Relaxed structures: BiInSb2Te6

Shear strain was applied to BiInSb2Te6 between [001] and [010]. The strain is the decrease of the right angle between them, in hundredths of a radian. Indices refer to the conventional cell of the ordered crystal (Imm2). Only the atoms relaxed in the strained cells.

BiInSb2Te6 (Imm2), relaxed in r2SCAN (VASP):
{"group": "Imm2", "cell": {"a": 4.438, "b": 6.312, "c": 23.153}, "sites": [["Bi", "2b", 0, 0.5, 0.3005], ["In", "2b", 0, 0.5, 0.0978], ["Sb", "2b", 0, 0.5, 0.6954], ["Sb", "2b", 0, 0.5, 0.8993], ["Te", "2a", 0, 0, 0.1089], ["Te", "2a", 0, 0, 0.3055], ["Te", "2a", 0, 0, 0.497], ["Te", "2a", 0, 0, 0.6958], ["Te", "2a", 0, 0, 0.8935], ["Te", "2b", 0, 0.5, 0.5063]]}

BiInSb2Te6 (Imm2), +1.2% shear strain between [001] and [010], relaxed in r2SCAN (VASP):
{"group": "Cm", "cell": {"a": 23.927, "b": 4.439, "c": 6.312, "beta": 104.61}, "sites": [["Bi", "2a", 0.1995, 0.5, 0.1981], ["In", "2a", 0.4023, 0.5, 0.4027], ["Sb", "2a", 0.1007, 0, 0.5994], ["Sb", "2a", 0.3046, 0, 0.804], ["Te", "2a", 0.003, 0.5, 0.5025], ["Te", "2a", 0.1065, 0, 0.1055], ["Te", "2a", 0.1944, 0.5, 0.6917], ["Te", "2a", 0.3042, 0, 0.3101], ["Te", "2a", 0.3911, 0.5, 0.8924], ["Te", "2a", 0.4936, 0, 0.9937]]}

BiInSb2Te6 (Imm2), +1.2% shear strain between [001] and [010], relaxed in PBEsol (VASP):
{"group": "Cm", "cell": {"a": 23.55, "b": 4.383, "c": 6.249, "beta": 104.7}, "sites": [["Bi", "2a", 0.1993, 0.5, 0.1987], ["In", "2a", 0.4019, 0.5, 0.4019], ["Sb", "2a", 0.1009, 0, 0.6001], ["Sb", "2a", 0.3033, 0, 0.8039], ["Te", "2a", 0.0033, 0.5, 0.5024], ["Te", "2a", 0.1038, 0, 0.1027], ["Te", "2a", 0.1967, 0.5, 0.6957], ["Te", "2a", 0.3038, 0, 0.3073], ["Te", "2a", 0.3923, 0.5, 0.8929], ["Te", "2a", 0.4946, 0, 0.9943]]}

BiInSb2Te6 (Imm2), +2.4% shear strain between [001] and [010], relaxed in r2SCAN (VASP):
{"group": "Cm", "cell": {"a": 23.854, "b": 4.439, "c": 6.312, "beta": 103.96}, "sites": [["Bi", "2a", 0.1996, 0.5, 0.1969], ["In", "2a", 0.4024, 0.5, 0.4027], ["Sb", "2a", 0.1006, 0, 0.5985], ["Sb", "2a", 0.3045, 0, 0.8031], ["Te", "2a", 0.003, 0.5, 0.5021], ["Te", "2a", 0.1066, 0, 0.1053], ["Te", "2a", 0.1943, 0.5, 0.6891], ["Te", "2a", 0.3043, 0, 0.315], ["Te", "2a", 0.391, 0.5, 0.8932], ["Te", "2a", 0.4936, 0, 0.9941]]}

BiInSb2Te6 (Imm2), +2.4% shear strain between [001] and [010], relaxed in PBEsol (VASP):
{"group": "Cm", "cell": {"a": 23.479, "b": 4.383, "c": 6.249, "beta": 104.06}, "sites": [["Bi", "2a", 0.1994, 0.5, 0.1983], ["In", "2a", 0.402, 0.5, 0.4017], ["Sb", "2a", 0.1009, 0, 0.5994], ["Sb", "2a", 0.3032, 0, 0.8043], ["Te", "2a", 0.0033, 0.5, 0.5019], ["Te", "2a", 0.1039, 0, 0.1018], ["Te", "2a", 0.1967, 0.5, 0.6948], ["Te", "2a", 0.3038, 0, 0.3102], ["Te", "2a", 0.3923, 0.5, 0.8932], ["Te", "2a", 0.4946, 0, 0.9943]]}

BiInSb2Te6 (Imm2), +3.6% shear strain between [001] and [010], relaxed in r2SCAN (VASP):
{"group": "Cm", "cell": {"a": 23.783, "b": 4.439, "c": 6.313, "beta": 103.32}, "sites": [["Bi", "2a", 0.1998, 0.5, 0.1964], ["In", "2a", 0.4026, 0.5, 0.4024], ["Sb", "2a", 0.1006, 0, 0.5981], ["Sb", "2a", 0.3043, 0, 0.8021], ["Te", "2a", 0.003, 0.5, 0.5015], ["Te", "2a", 0.1068, 0, 0.1058], ["Te", "2a", 0.1941, 0.5, 0.6875], ["Te", "2a", 0.3045, 0, 0.3186], ["Te", "2a", 0.3909, 0.5, 0.8933], ["Te", "2a", 0.4935, 0, 0.9943]]}

BiInSb2Te6 (Imm2), +3.6% shear strain between [001] and [010], relaxed in PBEsol (VASP):
{"group": "Cm", "cell": {"a": 23.408, "b": 4.383, "c": 6.25, "beta": 103.41}, "sites": [["Bi", "2a", 0.1994, 0.5, 0.1983], ["In", "2a", 0.402, 0.5, 0.4008], ["Sb", "2a", 0.1009, 0, 0.5994], ["Sb", "2a", 0.3031, 0, 0.8043], ["Te", "2a", 0.0033, 0.5, 0.5013], ["Te", "2a", 0.1039, 0, 0.102], ["Te", "2a", 0.1966, 0.5, 0.6944], ["Te", "2a", 0.3039, 0, 0.3123], ["Te", "2a", 0.3923, 0.5, 0.8929], ["Te", "2a", 0.4946, 0, 0.9943]]}
